Relaxed structures: CuInS2

In CuInS2, one Cu atom in 8 was replaced by Zn or Ag. All runs used one cell of 32 atoms, in which the atoms and the lattice relaxed.

CuInS2 (I-42d), relaxed in PBE (GPAW):
{"group": "I-42d", "cell": {"a": 5.584, "c": 11.226}, "sites": [["Cu", "4a", 0, 0, 0], ["In", "4b", 0, 0, 0.5], ["S", "8d", 0.222, 0.75, 0.125]]}

Zn substituting for Cu in CuInS2 (I-42d), 1 in 8, relaxed in PBE (GPAW):
{"group": "I-4", "cell": {"a": 7.931, "c": 22.619}, "sites": [["Cu", "2a", 0, 0, 0], ["Cu", "2c", 0, 0.5, 0.25], ["Cu", "2d", 0, 0.5, 0.75], ["Cu", "8g", 0.2475, 0.2506, 0.8745], ["In", "4e", 0, 0, 0.2496], ["In", "4f", 0, 0.5, 0.5028], ["In", "8g", 0.2452, 0.7495, 0.8729], ["S", "8g", 0.0131, 0.2396, 0.4364], ["S", "8g", 0.0145, 0.2334, 0.9371], ["S", "8g", 0.015, 0.7349, 0.1876], ["S", "8g", 0.0157, 0.7361, 0.6881], ["Zn", "2b", 0, 0, 0.5]]}

Ag substituting for Cu in CuInS2 (I-42d), 1 in 8, relaxed in PBE (GPAW):
{"group": "I-4", "cell": {"a": 7.942, "c": 22.579}, "sites": [["Ag", "2b", 0, 0, 0.5], ["Cu", "2a", 0, 0, 0], ["Cu", "2c", 0, 0.5, 0.25], ["Cu", "2d", 0, 0.5, 0.75], ["Cu", "8g", 0.2423, 0.2471, 0.8727], ["In", "4e", 0, 0, 0.2529], ["In", "4f", 0, 0.5, 0.0003], ["In", "8g", 0.2461, 0.2464, 0.1262], ["S", "8g", 0.0124, 0.7336, 0.6868], ["S", "8g", 0.0135, 0.2361, 0.9379], ["S", "8g", 0.0138, 0.74, 0.1898], ["S", "8g", 0.0158, 0.252, 0.4316]]}
